Monoclinic Tl3SbS3 from first principles

This crystal was built from In3AsS3 (Cm; itself a constructed crystal) by replacing As by Sb, then replacing In by Tl.

The geometry is from r2SCAN (our DFT code, 500 eV cutoff) under symmetry constraints. Values from PBEsol (our DFT code) follow a separate relaxation.

Computing times, on virtual CPUs of a shared AMD EPYC server
Method | k-points | One run
r2SCAN (our DFT code) | 10×10×6 | 4.6 min on 2 CPUs
PBEsol (our DFT code) | 10×10×6 | 3.2 min on 1 CPU
rMS-RPBEl (VASP) | 10×10×6 | not given
r2SCAN+SOC (our DFT code) | 10×10×6 | 7.5 min on 4 CPUs
HSE06 (our DFT code) | 10×10×6 | 97 s on 16 CPUs
One run is the wall time to compute the 7-atom cell from scratch, at fixed geometry with those k-points, plus any analysis of its bands, orbitals and charges, which differs between methods.

A machine-learned potential finds that this structure, once disturbed, distorts and gains at least 44 meV per atom. The formation energy's elemental references include the S8 molecule.

The crystal is monoclinic, Cm (No. 8), with a = 14.838 Å, b = 4.288 Å, c = 7.489 Å, β = 104.5°. Its sites are S 2a (0.1887, 0, 0.089), 2a (0.6630, 0, 0.567), 2a (0.9347, 0, 0.279); Sb 2a (0.4153, 0, 0.804); Tl 2a (0.0172, 0, 0.008), 2a (0.2174, 0, 0.775), 2a (0.4812, 0, 0.481).

Property | Method and value
Formation energy (eV/atom) | r2SCAN gives −0.055, PBEsol gives 0.038
Volume per atom (Å³) | r2SCAN gives 32.95, PBEsol gives 32.28
Highest TO phonon at Γ (cm⁻¹) | r2SCAN gives 291, PBEsol gives 291

It has no band gap in r2SCAN. It has none in HSE06 either. Local-orbital LDA in the program SIESTA disagrees on the volume per atom, giving 28.89 Å³. The machine-learned potential PET-OMAD-S has no result, as its relaxation didn't settle in 90 steps.

A sample of this composition has been made, with a cell that fits R3m (quoted by He et al., 2019).

At 0 K, r2SCAN finds it unstable, with imaginary vibration at the zone centre (down to 32i cm⁻¹).